Orthorhombic RbPbI2Br from first principles

This crystal was modelled from CsPbI2Br (P21/m) by relaxing it anew from a structure of space group P21/m, then replacing Cs by Rb.

Structure relaxed by PBEsol in the program VASP. Also run on that structure: the hybrid PBE0@PBE (GPAW). Relaxed separately: the machine-learned potential PET-OMat-S.

Computing times, on virtual CPUs of a shared server
Method | k-points | One run
PBEsol (VASP) | 6×4×3 | not given
r2SCAN (VASP) | 6×4×3 | not given
PBE0@PBE (GPAW) | 3×3×2 | 50 s on 2 CPUs
PET-OMat-S | n/a | under 1 s on 1 CPU
One run is the wall time to compute the 5-atom cell from scratch, at fixed geometry with those k-points, plus any analysis of its bands, orbitals and charges, which differs between methods.

A machine-learned potential finds that this structure, once disturbed, distorts and gains at least 73 meV per atom. The PBE0@PBE k-mesh misses a band edge, which was reached by a step of 0.72 eV along the PBEsol bands. Spin-orbit coupling is left out of the properties listed below, though the crystal holds I and Pb. The formation energy's elemental references include the Br2 molecule and the I2 molecule. In PBEsol, the valence edge lies off the points of symmetry and was only roughly located, which at times puts the hole mass 10% or more off.

data_RbPbI2Br
_symmetry_space_group_name_H-M 'Pmmm'
_symmetry_Int_Tables_number 47
_cell_length_a 4.501
_cell_length_b 5.793
_cell_length_c 8.296
_cell_angle_alpha 90
_cell_angle_beta 90
_cell_angle_gamma 90
loop_
_atom_site_label
_atom_site_fract_x
_atom_site_fract_y
_atom_site_fract_z
Br1 0.5 0.5 0
I1 0 0 0.2766
Rb1 0.5 0.5 0.5
Pb1 0.5 0 0

At 0 K, PBEsol finds it unstable against strain.

Property | PBEsol | PBE0@PBE | PET-OMat-S
Band gap (eV) | 2.03 | 3.46 | n/a
Formation energy (eV/atom) | −1.163 | n/a | −1.162
Volume per atom (Å³) | 43.25 | n/a | 46.51
Harmonic-mean hole mass (m_e) | 0.40 | n/a | n/a
Highest TO phonon at Γ (cm⁻¹) | 102 | n/a | 94

In PBEsol the gap is nearly direct; the valence edge is mainly I p, Pb s and Br p; the conduction edge is mainly Pb p.